Relaxed structures: TlGaSSe

A uniaxial stress strained TlGaSSe along [1-100]. Positive strain is tensile. Indices refer to the conventional cell of the ordered crystal (P3m1). The atoms and the rest of the lattice relaxed, so that the only stress is the imposed one.

TlGaSSe (P3m1), relaxed in HSE06+D3 (VASP):
{"group": "P3m1", "cell": {"a": 3.833, "c": 8.236}, "sites": [["Ga", "1b", "1/3", "2/3", 0.3126], ["S", "1a", 0, 0, 0.4263], ["Se", "1c", "2/3", "1/3", 0.8176], ["Tl", "1b", "1/3", "2/3", 0.9948]]}

TlGaSSe (P3m1), +0.75% uniaxial strain along [1-100], relaxed in HSE06+D3 (VASP):
{"group": "Cm", "cell": {"a": 6.688, "b": 3.824, "c": 8.211, "beta": 90.29}, "sites": [["Ga", "2a", 0.4997, 0.5, 0.3132], ["S", "2a", 0.3334, 0, 0.4264], ["Se", "2a", 0.1669, 0.5, 0.8173], ["Tl", "2a", 0.5, 0.5, 0.9943]]}

TlGaSSe (P3m1), +0.75% uniaxial strain along [1-100], relaxed in rev-vdW-DF2 (VASP):
{"group": "Cm", "cell": {"a": 6.772, "b": 3.873, "c": 7.953, "beta": 90.31}, "sites": [["Ga", "2a", 0.0002, 0, 0.3215], ["S", "2a", 0.3338, 0, 0.4397], ["Se", "2a", 0.1665, 0.5, 0.8014], ["Tl", "2a", 0.4995, 0.5, 0.9887]]}

TlGaSSe (P3m1), +0.75% uniaxial strain along [1-100], relaxed in r2SCAN+D3(BJ) (VASP):
{"group": "Cm", "cell": {"a": 6.684, "b": 3.823, "c": 8.058, "beta": 90.29}, "sites": [["Ga", "2a", 0.4997, 0.5, 0.3171], ["S", "2a", 0.3334, 0, 0.4322], ["Se", "2a", 0.1669, 0.5, 0.8091], ["Tl", "2a", 0, 0, 0.9929]]}

TlGaSSe (P3m1), +1.5% uniaxial strain along [1-100], relaxed in HSE06+D3 (VASP):
{"group": "Cm", "cell": {"a": 6.737, "b": 3.816, "c": 8.203, "beta": 90.56}, "sites": [["Ga", "2a", 0.4994, 0.5, 0.3133], ["S", "2a", 0.3335, 0, 0.4262], ["Se", "2a", 0.1672, 0.5, 0.8177], ["Tl", "2a", 0.5, 0.5, 0.9942]]}

TlGaSSe (P3m1), +1.5% uniaxial strain along [1-100], relaxed in rev-vdW-DF2 (VASP):
{"group": "Cm", "cell": {"a": 6.823, "b": 3.867, "c": 7.927, "beta": 90.63}, "sites": [["Ga", "2a", 0.5, 0.5, 0.3221], ["S", "2a", 0.3341, 0, 0.44], ["Se", "2a", 0.1665, 0.5, 0.801], ["Tl", "2a", 0.4994, 0.5, 0.9882]]}

TlGaSSe (P3m1), +1.5% uniaxial strain along [1-100], relaxed in r2SCAN+D3(BJ) (VASP):
{"group": "Cm", "cell": {"a": 6.734, "b": 3.817, "c": 8.031, "beta": 90.59}, "sites": [["Ga", "2a", 0.4997, 0.5, 0.3178], ["S", "2a", 0.3337, 0, 0.4324], ["Se", "2a", 0.1668, 0.5, 0.8088], ["Tl", "2a", 0.4997, 0.5, 0.9924]]}

TlGaSSe (P3m1), +2.25% uniaxial strain along [1-100], relaxed in HSE06+D3 (VASP):
{"group": "Cm", "cell": {"a": 6.787, "b": 3.808, "c": 8.187, "beta": 90.82}, "sites": [["Ga", "2a", 0.4989, 0.5, 0.3136], ["S", "2a", 0.3335, 0, 0.4261], ["Se", "2a", 0.1675, 0.5, 0.8177], ["Tl", "2a", 0.0001, 0, 0.9938]]}

TlGaSSe (P3m1), +2.25% uniaxial strain along [1-100], relaxed in rev-vdW-DF2 (VASP):
{"group": "Cm", "cell": {"a": 6.874, "b": 3.86, "c": 7.902, "beta": 90.93}, "sites": [["Ga", "2a", 0.4999, 0.5, 0.3228], ["S", "2a", 0.3344, 0, 0.4401], ["Se", "2a", 0.1664, 0.5, 0.8008], ["Tl", "2a", 0.4993, 0.5, 0.9877]]}

TlGaSSe (P3m1), +2.25% uniaxial strain along [1-100], relaxed in r2SCAN+D3(BJ) (VASP):
{"group": "Cm", "cell": {"a": 6.784, "b": 3.81, "c": 8.006, "beta": 90.91}, "sites": [["Ga", "2a", 0.0001, 0, 0.3184], ["S", "2a", 0.3344, 0, 0.4326], ["Se", "2a", 0.1663, 0.5, 0.8085], ["Tl", "2a", 0.4992, 0.5, 0.9919]]}

TlGaSSe (P3m1), +2.25% uniaxial strain along [1-100], other dimensions held, relaxed in HSE06+D3 (VASP):
{"group": "Cm", "cell": {"a": 6.787, "b": 3.832, "c": 8.232, "beta": 90.0}, "sites": [["Ga", "2a", 0.4972, 0.5, 0.6872], ["S", "2a", 0.3301, 0, 0.5759], ["Se", "2a", 0.1711, 0.5, 0.18], ["Tl", "2a", 0.0016, 0, 0.0056]]}

TlGaSSe (P3m1), +2.25% uniaxial strain along [1-100], other dimensions held, relaxed in rev-vdW-DF2 (VASP):
{"group": "Cm", "cell": {"a": 6.873, "b": 3.881, "c": 7.974, "beta": 90.0}, "sites": [["Ga", "2a", 0.4979, 0.5, 0.6787], ["S", "2a", 0.3309, 0, 0.5625], ["Se", "2a", 0.1704, 0.5, 0.1961], ["Tl", "2a", 0.0009, 0, 0.0114]]}

TlGaSSe (P3m1), +2.25% uniaxial strain along [1-100], other dimensions held, relaxed in r2SCAN+D3(BJ) (VASP):
{"group": "Cm", "cell": {"a": 6.783, "b": 3.83, "c": 8.088, "beta": 90.0}, "sites": [["Ga", "2a", 0.4982, 0.5, 0.6834], ["S", "2a", 0.3309, 0, 0.5702], ["Se", "2a", 0.1703, 0.5, 0.1881], ["Tl", "2a", 0.0006, 0, 0.007]]}
